Hexagonal Ba2AuCuAs2 from first principles

The starting structure is a calculated one from the Open Quantum Materials Database.

The geometry is from r2SCAN (VASP, 520 eV cutoff) under symmetry constraints. Values from PBEsol (GPAW) and the machine-learned potential PET-OMat-S follow a separate relaxation.

Computing times, on virtual CPUs of a shared Intel Xeon server
Method | k-points | One run
r2SCAN (VASP) | 11×11×5 | not given
r2SCAN (GPAW) | 11×11×5 | 2.8 min on 4 CPUs
PBEsol (GPAW) | 11×11×5 | 2.4 min on 2 CPUs
OFR2 (VASP) | 11×11×5 | not given
r2SCAN+D3(BJ) (GPAW) | 11×11×5 | 6.4 min on 4 CPUs
HSE06 (VASP) | 10×10×4 | not given
HSE03 (VASP) | 10×10×4 | not given
PET-OMat-S | n/a | under 1 s on 1 CPU
One run is the wall time to compute the 6-atom cell from scratch, at fixed geometry with those k-points, plus any analysis of its bands, orbitals and charges, which differs between methods. HSE06 (VASP) takes its exact exchange from every second k-point along each axis. HSE03 (VASP) takes its exact exchange from every second k-point along each axis.

The density of states is a broadened average over interpolated bands, and can be 20% or more from the value at the Fermi level itself.

The crystal is hexagonal (P-6m2). Its primitive cell in fractional coordinates:
a, b, c = 4.475, 4.475, 9.158 Å; α, β, γ = 90°, 90°, 120°
Cu 0.3333 0.6667 0
As 0.3333 0.6667 0.5
As 0.6667 0.3333 0
Ba 0 0 0.2474
Ba 0 0 0.7526
Au 0.6667 0.3333 0.5

Property | r2SCAN | PBEsol | PET-OMat-S
Formation energy (eV/atom) | −0.991 | −0.830 | −0.823
Volume per atom (Å³) | 26.47 | 25.81 | 27.17
Bulk modulus (GPa) | n/a | n/a | 52
Density of states at E_F (states/eV per atom) | 0.08 | 0.14 | n/a

It has no band gap in r2SCAN. It has none in HSE06 or HSE03 either.

At 0 K, PET-OMat-S finds no imaginary vibration in a supercell of 24 atoms.